Computed properties of EuReSbBi (I4/mmm)

This crystal was built from CaReSbBi (I4/mmm; itself made from BaMnSb2 by substitution) by replacing Ca by Eu.

Structure relaxed by PBEsol in the program VASP.

Computing times, on virtual CPUs of a shared server
Method | k-points | One run
PBEsol (VASP) | 8×8×8 | 12 min on 16 CPUs
One run is the wall time to compute the 8-atom cell from scratch, at fixed geometry with those k-points, plus any analysis of its bands, orbitals and charges, which differs between methods.

A machine-learned potential finds that this structure, once disturbed, distorts and gains at least 126 meV per atom. The density of states is a broadened average over interpolated bands, and can be 20% or more from the value at the Fermi level itself. The orbitals' densities at the program's own Fermi level add up to more than the PBEsol density of states. Two such values in three are over 10% too low, and some by half. PBEsol: Without U the 4f levels lie too near the Fermi level. The spins were started parallel, and another order may lie lower.

The crystal is tetragonal, I4/mmm (No. 139), with a = 4.284 Å, c = 20.955 Å. Its sites are Eu 4e (0, 0, 0.1185); Sb 4c (0, 1/2, 0); Re 4d (0, 1/2, 1/4); Bi 4e (0, 0, 0.3340).

Property | PBEsol
Formation energy (eV/atom) | −0.077
Spin moment per atom (μB) | 1.67
Volume per atom (Å³) | 24.03
Density of states at E_F (states/eV per atom) | 1.04

It has no band gap in PBEsol, and the states at the Fermi level are mainly Eu f and Re d. The machine-learned potential MACE-MPA-0 has no result, as it relaxes the crystal to another structure.